Crystal record: ZnPdPb8 (P2/c)

ZnPdPb8 was built from AuPb4 (Aea2; itself made from AuSn4 by substitution) by replacing Au by Pd, then making a 2 + 2 superlattice of Pd and Zn (001) planes.

Method
PBEsol: plane-wave DFT (VASP), gave the structure
PET-OMAD-S: machine-learned potential, relaxed for itself

Computing times, on virtual CPUs of a shared server
Method | k-points | One run
PBEsol (VASP) | 5×5×2 | 3.4 min on 16 CPUs
PET-OMAD-S | n/a | under 1 s on 1 CPU
One run is the wall time to compute the 20-atom cell from scratch, at fixed geometry with those k-points, plus any analysis of its bands, orbitals and charges, which differs between methods.

A machine-learned potential finds that this structure, once disturbed, distorts and gains at least 7 meV per atom. The density of states is a broadened average over interpolated bands, and can be 20% or more from the value at the Fermi level itself. In a related crystal, the density of states within 0.4 eV of E_F still moved on a denser k-mesh.

Properties
Method | Formation energy (eV/atom) | Volume per atom (Å³) | Density of states within 0.4 eV of E_F (states/eV per atom)
PBEsol | −0.026 | 27.37 | 0.44
PET-OMAD-S | −0.026 | 27.64 | n/a

It has no band gap in PBEsol, and the states at the Fermi level are mainly Pb p. Local-orbital PBE in the program SIESTA disagrees on the volume per atom, giving 29.63 Å³.

Stability
At 0 K, PET-OMAD-S finds almost no stiffness against one strain.

Structure
{"space_group": "P2/c (No. 13)", "abc_angstrom": [6.921, 13.37, 6.779], "angles": [90, 119.25, 90], "sites": [["Zn", "2f", 0.5, 0.1281, 0.25], ["Pd", "2f", 0.5, 0.6235, 0.25], ["Pb", "4g", 0.253, 0.7094, 0.4524], ["Pb", "4g", 0.245, 0.2173, 0.4634], ["Pb", "4g", 0.2483, 0.0361, 0.7886], ["Pb", "4g", 0.252, 0.4629, 0.2966]]}